Relaxed structures: Na2H4NiSe2O10

Biaxial strain was applied to Na2H4NiSe2O10 in the (100) plane. Positive strain is tensile. Indices refer to the conventional cell of the ordered crystal (P-1). The atoms and the rest of the lattice relaxed, so that the only stress is the imposed one.

Na2H4NiSe2O10 (P-1), spin-polarized, relaxed in PBE (VASP):
{"group": "P-1", "cell": {"a": 5.585, "b": 6.011, "c": 7.326, "alpha": 109.43, "beta": 98.62, "gamma": 107.43}, "sites": [["H", "2i", 0.0826, 0.1513, 0.7103], ["H", "2i", 0.1377, 0.128, 0.3871], ["Na", "2i", 0.34, 0.7189, 0.2488], ["Ni", "1a", 0, 0, 0], ["O", "2i", 0.0704, 0.9638, 0.2669], ["O", "2i", 0.0848, 0.6696, 0.8727], ["O", "2i", 0.2779, 0.3568, 0.6329], ["O", "2i", 0.3504, 0.8237, 0.6158], ["O", "2i", 0.3908, 0.2278, 0.0498], ["Se", "2i", 0.3318, 0.6655, 0.7626]]}

Na2H4NiSe2O10 (P-1), -2% biaxial strain in the (100) plane, spin-polarized, relaxed in PBE (VASP):
{"group": "P-1", "cell": {"a": 5.641, "b": 5.888, "c": 7.179, "alpha": 109.39, "beta": 98.59, "gamma": 106.5}, "sites": [["H", "2i", 0.0866, 0.1499, 0.707], ["H", "2i", 0.1374, 0.1275, 0.3908], ["Na", "2i", 0.3331, 0.7113, 0.246], ["Ni", "1a", 0, 0, 0], ["O", "2i", 0.0665, 0.9602, 0.2687], ["O", "2i", 0.0971, 0.6716, 0.8779], ["O", "2i", 0.2836, 0.3546, 0.6268], ["O", "2i", 0.3526, 0.8331, 0.615], ["O", "2i", 0.3858, 0.2334, 0.054], ["Se", "2i", 0.338, 0.6676, 0.7614]]}

Na2H4NiSe2O10 (P-1), -1% biaxial strain in the (100) plane, spin-polarized, relaxed in PBE (VASP):
{"group": "P-1", "cell": {"a": 5.613, "b": 5.948, "c": 7.252, "alpha": 109.39, "beta": 98.63, "gamma": 106.96}, "sites": [["H", "2i", 0.0841, 0.1506, 0.7086], ["H", "2i", 0.138, 0.128, 0.389], ["Na", "2i", 0.3369, 0.7153, 0.2473], ["Ni", "1a", 0, 0, 0], ["O", "2i", 0.0689, 0.9623, 0.2678], ["O", "2i", 0.0911, 0.6706, 0.8755], ["O", "2i", 0.2802, 0.3552, 0.6299], ["O", "2i", 0.3516, 0.828, 0.6153], ["O", "2i", 0.3884, 0.2313, 0.0518], ["Se", "2i", 0.3348, 0.6662, 0.7621]]}

Na2H4NiSe2O10 (P-1), +1% biaxial strain in the (100) plane, spin-polarized, relaxed in PBE (VASP):
{"group": "P-1", "cell": {"a": 5.561, "b": 6.068, "c": 7.399, "alpha": 109.39, "beta": 98.62, "gamma": 107.82}, "sites": [["H", "2i", 0.0816, 0.1521, 0.712], ["H", "2i", 0.1369, 0.1275, 0.3848], ["Na", "2i", 0.343, 0.722, 0.25], ["Ni", "1a", 0, 0, 0], ["O", "2i", 0.0713, 0.9649, 0.2658], ["O", "2i", 0.0801, 0.669, 0.8709], ["O", "2i", 0.2753, 0.3579, 0.6356], ["O", "2i", 0.3501, 0.8201, 0.6169], ["O", "2i", 0.3925, 0.2267, 0.0485], ["Se", "2i", 0.3296, 0.6644, 0.7634]]}

Na2H4NiSe2O10 (P-1), +2% biaxial strain in the (100) plane, spin-polarized, relaxed in PBE (VASP):
{"group": "P-1", "cell": {"a": 5.538, "b": 6.128, "c": 7.472, "alpha": 109.39, "beta": 98.57, "gamma": 108.23}, "sites": [["H", "2i", 0.0806, 0.1535, 0.7139], ["H", "2i", 0.1358, 0.1266, 0.3822], ["Na", "2i", 0.3464, 0.7254, 0.2515], ["Ni", "1a", 0, 0, 0], ["O", "2i", 0.0722, 0.9656, 0.2646], ["O", "2i", 0.0746, 0.6683, 0.8688], ["O", "2i", 0.2732, 0.3597, 0.639], ["O", "2i", 0.3493, 0.8166, 0.6179], ["O", "2i", 0.3945, 0.2238, 0.0469], ["Se", "2i", 0.3271, 0.6639, 0.7642]]}

Na2H4NiSe2O10 (P-1), +2% biaxial strain in the (100) plane, other dimensions held, spin-polarized, relaxed in PBE (VASP):
{"group": "P-1", "cell": {"a": 5.605, "b": 6.128, "c": 7.472, "alpha": 109.39, "beta": 98.79, "gamma": 107.7}, "sites": [["H", "2i", 0.0815, 0.1522, 0.7143], ["H", "2i", 0.1339, 0.1252, 0.3824], ["Na", "2i", 0.3425, 0.7222, 0.2516], ["Ni", "1a", 0, 0, 0], ["O", "2i", 0.0701, 0.9646, 0.2647], ["O", "2i", 0.0868, 0.6732, 0.8734], ["O", "2i", 0.2735, 0.3591, 0.6385], ["O", "2i", 0.352, 0.8176, 0.6189], ["O", "2i", 0.3894, 0.2291, 0.0512], ["Se", "2i", 0.3318, 0.6641, 0.7646]]}
